Monoclinic SrCoAsO5 from first principles

The starting structure is that of SrBPO5 (P3221), with B replaced by Co, and P replaced by As.

VASP relaxed the atoms and the lattice in PBE+U, with PBE PAW potentials (O, Co, As, Sr_sv), a 520 eV cutoff, Gaussian smearing of 0.05 eV, U = 3.32 eV on Co d and 4×4×3 k-points along the computed cell's own vectors. r2SCAN was run once at that geometry, with no U, from the same starting spins. The spins are collinear and spin–orbit coupling is left out, so no moment has an orbital part. An atom's moment is the part within a sphere round it, so the atoms' moments needn't add up to the cell's. In a test, such moments on V to Ni lay typically 0.2 to 0.4 μB from measured ordered moments. In a test, a search of spin orders like the one below ended with antiparallel spins for three in four known antiferromagnets, and with parallel ones for seven in eight ferromagnets.

Computing times, on virtual CPUs of a shared server
Method | k-points | Work | Runs | Total CPU time
PBE+U (VASP) | 4×4×3 | 1 cell of 24 atoms, relaxed | 18 | 10 h
r2SCAN (VASP) | 4×4×3 | 1 cell of 24 atoms, fixed geometry | 1 | 84 min
A total includes any relaxation, mostly from another method's geometry, and further runs for band edges, spin states, other properties or references, whose cells and meshes can differ.

A machine-learned potential finds that the relaxed structure, once disturbed, distorts and gains about 20 meV per atom or more. The PBE+U formation energy is against the pure elements, each relaxed by the same method but with no U on Co. It includes the fitted corrections of Wang et al. (2021) that the Materials Project uses: −0.687 eV for each O and −1.638 eV for each Co. In a test on known compounds, such values lay typically 0.05 eV per atom from measured enthalpies, and over 0.18 in one case of ten. It doesn't show whether the crystal is stable against other compounds.

Net spin moment of the 24-atom cell: PBE+U gives 4.00 μB, r2SCAN gives 4.00 μB
Formation energy: PBE+U gives −2.076 eV/atom
Volume: PBE+U gives 14.66 Å³ per atom

In PBE+U the state given has antiparallel spins that don't cancel, and a gap at the computed k-points. Its spins started with sizes of 4 μB on Co. The crystal was first relaxed from a start with parallel spins, and one other pattern of signs was then tried at that geometry. That lay 105 meV per atom of Co below the first state, so it was relaxed in its turn and is the one given. The first had parallel spins, with a net moment of 12.00 μB for this cell. An order that wasn't tried may lie lower. The relaxation kept the symmetry of the atoms and their starting spins. Any distortions of under 0.02 Å were then averaged out. The crystal started in the space group P3221 and ended in C2. That change may belong to this one state at 0 K, and need not be seen in a sample.

The crystal is monoclinic (C2). Its 24-atom cell in extended XYZ format, in Å:
24
Lattice="7.4646 0 0 -3.7323 6.3692 -0.0058 0 -0.0066 7.3987" pbc="T T T"
O 6.693 -0.004 4.932
O 4.695 3.087 3.713
O 0.316 0.654 7.357
O 5.407 1.321 1.613
O 3.569 3.904 6.459
O 2.216 1.073 4.009
O 0.963 3.273 6.146
O 4.08 0.838 6.166
O -1.516 5.287 5.85
O 1.674 5.046 0.847
O 2.402 2.453 1.23
O 0.347 5.523 3.693
O 4.048 5.706 2.502
O -1.33 3.914 1.23
O -0.163 2.457 3.4
Co 0.394 0.667 3.701
Co -3.339 5.693 6.158
Co 6.754 -0.001 1.233
As 2.09 3.554 7.382
As 3.281 -0.004 4.932
As -1.642 2.806 2.477
Sr -1.539 2.624 6.133
Sr 3.196 -0.001 1.233
Sr 2.193 3.736 3.726

Spin moments in μB, in the same order of atoms:
PBE+U: 0.47 0.00 −0.01 −0.10 0.13 0.12 0.00 0.02 0.12 −0.10 0.00 0.02 −0.01 0.00 0.13 2.93 2.93 −2.85 0.00 0.01 0.00 0.00 0.00 0.00
r2SCAN: 0.51 0.00 −0.01 −0.11 0.14 0.13 0.00 0.02 0.13 −0.11 0.00 0.02 −0.01 0.00 0.14 2.85 2.85 −2.74 0.00 0.00 0.00 0.00 0.00 0.00